Computed properties of CuCo2AlO4 (C2/m)

The starting structure is that of PdCoO2 (R-3m), with Pd replaced by equal parts of Cu and Al in one ordered arrangement.

Structure relaxed by PBE in the program GPAW. Relaxed separately: the machine-learned potential PET-OMAD-S.

Computing times, on virtual CPUs of a shared server
Method | k-points | One run
PBE (GPAW) | 12×7×12 | 5.6 min on 8 CPUs
PET-OMAD-S | n/a | under 1 s on 1 CPU
One run is the wall time to compute the 8-atom cell from scratch, at fixed geometry with those k-points, plus any analysis of its bands, orbitals and charges, which differs between methods.

A machine-learned potential finds that this structure, once disturbed, distorts and gains at least 7 meV per atom. The density of states is a broadened average over interpolated bands, and can be 20% or more from the value at the Fermi level itself. The properties listed below are for a state with no moment on Co.

Property | Method and value
Formation energy (eV/atom) | PBE gives −0.977
Volume per atom (Å³) | PBE gives 10.35, PET-OMAD-S gives 9.79
Bulk modulus (GPa) | PET-OMAD-S gives 189
Density of states at E_F (states/eV per atom) | PBE gives 0.33

It has no band gap in PBE. Local-orbital LDA in the program CP2K disagrees on the formation energy, giving −1.291 eV/atom. The force field rigid-ion Morse has no result, as it relaxes the crystal to another structure.

At 0 K, PET-OMAD-S finds no imaginary vibration in a supercell of 32 atoms.

The crystal is monoclinic (C2/m). Its primitive cell in fractional coordinates:
a, b, c = 2.882, 4.975, 6.01 Å; α, β, γ = 97.91°, 103.87°, 90°
O 0.3369 0.4421 0.6738
O 0.1657 0.0538 0.3315
O 0.8343 0.9462 0.6685
O 0.6631 0.5579 0.3262
Al 0.5 0.5 0
Co 0.7497 0.2492 0.4994
Co 0.2503 0.7508 0.5006
Cu 0 0 0